Relaxed structures: SrTiO3

Films of SrTiO3 with (100) faces were cut to different thicknesses. Each has the bulk's composition, and bare surfaces. Indices refer to the conventional cell of the ordered crystal (P21/m). The in-plane lattice was held at the bulk's, and all atoms relaxed.

The (100) surface of SrTiO3 (P21/m), 5.4 Å film, relaxed in r2SCAN (VASP):
10
Lattice="3.8687 0 0 0 7.8466 0 0 0 18.0082" pbc="T T F"
O 0.967 2.838 7.089
Sr 0.967 5.201 7.459
O 2.902 6.061 8.405
Ti 0.967 2.213 8.69
O 0.967 0.207 8.833
O 2.902 1.888 9.175
Ti 2.902 7.728 9.318
O 0.967 3.881 9.603
Sr 2.902 4.74 10.549
O 2.902 7.103 10.919

The (100) surface of SrTiO3 (P21/m), 5.4 Å film, relaxed in PBEsol (VASP):
10
Lattice="3.8341 0 0 0 7.8433 0 0 0 18.0082" pbc="T T F"
O 0.959 2.839 7.102
Sr 0.959 5.177 7.475
O 2.876 6.048 8.411
Ti 0.959 2.213 8.699
O 0.959 0.206 8.82
O 2.876 1.887 9.188
Ti 2.876 7.724 9.309
O 0.959 3.889 9.597
Sr 2.876 4.76 10.533
O 2.876 7.098 10.906

The (100) surface of SrTiO3 (P21/m), 10.8 Å film, relaxed in r2SCAN (VASP):
20
Lattice="3.8687 0 0 0 7.8466 0 0 0 23.3915" pbc="T T F"
O 0.967 1.092 6.994
Sr 0.967 6.536 7.696
Ti 0.967 2.07 8.412
O 0.967 3.939 8.387
O 2.902 6.533 9.035
O 2.902 2.002 9.119
O 0.967 0.496 9.724
Ti 2.902 0.253 10.037
Sr 2.902 4.304 10.088
O 0.967 4.211 11.62
O 2.902 7.825 11.772
Sr 0.967 7.732 13.303
Ti 0.967 3.937 13.355
O 2.902 3.693 13.668
O 0.967 2.187 14.273
O 0.967 5.502 14.357
O 2.902 0.25 15.004
Ti 2.902 2.119 14.98
Sr 2.902 5.5 15.695
O 2.902 3.097 16.398

The (100) surface of SrTiO3 (P21/m), 10.8 Å film, relaxed in PBEsol (VASP):
20
Lattice="3.8341 0 0 0 7.8433 0 0 0 23.3915" pbc="T T F"
O 0.959 1.084 7.011
Sr 0.959 6.558 7.732
Ti 0.959 2.062 8.426
O 0.959 3.926 8.398
O 2.876 1.995 9.142
O 2.876 6.514 9.06
O 0.959 0.477 9.72
Ti 2.876 0.243 10.052
Sr 2.876 4.288 10.074
O 0.959 4.201 11.607
O 2.876 7.83 11.784
Ti 0.959 3.944 13.34
Sr 0.959 7.743 13.317
O 2.876 3.711 13.671
O 0.959 2.192 14.25
O 0.959 5.517 14.331
O 2.876 0.261 14.993
Ti 2.876 2.125 14.966
Sr 2.876 5.472 15.659
O 2.876 3.104 16.381

The (100) surface of SrTiO3 (P21/m), 16.1 Å film, relaxed in r2SCAN (VASP):
30
Lattice="3.8687 0 0 0 7.8466 0 0 0 28.7748" pbc="T T F"
O 0.967 0.943 6.931
Sr 0.967 6.329 7.698
Ti 0.967 1.916 8.35
O 0.967 3.793 8.416
O 2.902 1.849 9.042
O 2.902 6.325 9.048
O 0.967 0.328 9.628
Ti 2.902 0.11 9.948
Sr 2.902 4.095 10.159
O 2.902 7.838 11.686
O 0.967 3.817 11.779
Sr 0.967 0.237 13.148
Ti 0.967 4.068 13.536
O 0.967 5.801 14.027
O 2.902 3.862 14.076
O 2.902 0.483 14.747
O 0.967 2.422 14.699
Ti 2.902 2.216 15.239
Sr 2.902 6.047 15.627
O 2.902 2.467 16.996
O 0.967 6.292 17.089
Sr 0.967 2.188 18.615
Ti 0.967 6.173 18.826
O 2.902 5.955 19.147
O 0.967 4.435 19.733
O 0.967 7.806 19.726
O 2.902 2.491 20.359
Ti 2.902 4.368 20.425
Sr 2.902 7.801 21.077
O 2.902 5.34 21.844

The (100) surface of SrTiO3 (P21/m), 16.1 Å film, relaxed in PBEsol (VASP):
30
Lattice="3.8341 0 0 0 7.8433 0 0 0 28.7748" pbc="T T F"
O 0.959 0.942 6.976
Sr 0.959 6.353 7.758
Ti 0.959 1.917 8.39
O 0.959 3.791 8.451
O 2.876 1.854 9.09
O 2.876 6.316 9.097
O 0.959 0.32 9.651
Ti 2.876 0.113 9.985
Sr 2.876 4.091 10.171
O 2.876 0.013 11.718
O 0.959 3.836 11.785
Sr 0.959 0.24 13.173
Ti 0.959 4.073 13.538
O 0.959 5.808 14.018
O 2.876 3.874 14.1
O 0.959 2.407 14.675
O 2.876 0.473 14.756
Ti 2.876 2.208 15.237
Sr 2.876 6.041 15.601
O 2.876 2.445 16.989
O 0.959 6.268 17.057
Sr 0.959 2.19 18.604
Ti 0.959 6.168 18.79
O 2.876 5.962 19.124
O 0.959 4.428 19.685
O 0.959 7.808 19.678
O 2.876 2.49 20.324
Ti 2.876 4.364 20.385
Sr 2.876 7.772 21.017
O 2.876 5.34 21.799

The (100) surface of SrTiO3 (P21/m), 21.5 Å film, relaxed in r2SCAN (VASP):
40
Lattice="3.8687 0 0 0 7.8466 0 0 0 34.1581" pbc="T T F"
O 0.967 1.207 7.048
Sr 0.967 6.634 7.73
Ti 0.967 2.178 8.472
O 0.967 4.044 8.457
O 2.902 6.632 9.057
O 2.902 2.11 9.188
O 0.967 0.588 9.768
Ti 2.902 0.341 10.068
Sr 2.902 4.421 10.172
O 0.967 4.443 11.721
O 2.902 0.013 11.793
Sr 0.967 7.59 13.277
Ti 0.967 3.951 13.423
O 2.902 3.545 13.632
O 0.967 2.123 14.351
O 0.967 5.427 14.459
O 2.902 0.202 14.927
Ti 2.902 2.022 14.928
Sr 2.902 5.676 16.01
O 2.902 2.808 16.529
O 0.967 5.57 17.629
Sr 0.967 2.702 18.148
O 0.967 0.33 19.231
Ti 0.967 6.356 19.23
O 2.902 2.952 19.699
O 2.902 6.255 19.807
O 0.967 4.833 20.527
Ti 2.902 4.427 20.735
Sr 2.902 0.788 20.881
O 0.967 0.519 22.365
O 2.902 3.935 22.437
Sr 0.967 3.958 23.986
Ti 0.967 0.191 24.09
O 2.902 7.79 24.39
O 0.967 6.268 24.97
O 0.967 1.747 25.101
O 2.902 4.334 25.701
Ti 2.902 6.2 25.687
Sr 2.902 1.744 26.428
O 2.902 7.171 27.11

The (100) surface of SrTiO3 (P21/m), 21.5 Å film, relaxed in PBEsol (VASP):
40
Lattice="3.8341 0 0 0 7.8433 0 0 0 34.1581" pbc="T T F"
O 0.959 1.196 7.085
Sr 0.959 6.652 7.79
Ti 0.959 2.17 8.505
O 0.959 4.032 8.489
O 2.876 6.607 9.11
O 2.876 2.101 9.225
O 0.959 0.568 9.782
Ti 2.876 0.333 10.101
Sr 2.876 4.394 10.182
O 0.959 4.326 11.729
O 2.876 0.036 11.826
Sr 0.959 7.676 13.316
Ti 0.959 3.977 13.457
O 2.876 3.621 13.757
O 0.959 2.159 14.392
O 0.959 5.51 14.408
O 2.876 0.237 14.95
Ti 2.876 2.053 14.992
Sr 2.876 5.687 15.949
O 2.876 2.787 16.607
O 0.959 5.588 17.551
Sr 0.959 2.688 18.209
O 0.959 0.295 19.208
Ti 0.959 6.321 19.166
O 2.876 2.865 19.75
O 2.876 6.216 19.766
O 0.959 4.754 20.401
Ti 2.876 4.398 20.701
Sr 2.876 0.699 20.842
O 0.959 0.495 22.332
O 2.876 4.049 22.429
Sr 0.959 3.98 23.977
Ti 0.959 0.198 24.057
O 2.876 7.807 24.376
O 0.959 6.274 24.933
O 0.959 1.767 25.048
O 2.876 4.343 25.669
Ti 2.876 6.205 25.653
Sr 2.876 1.723 26.368
O 2.876 7.179 27.073
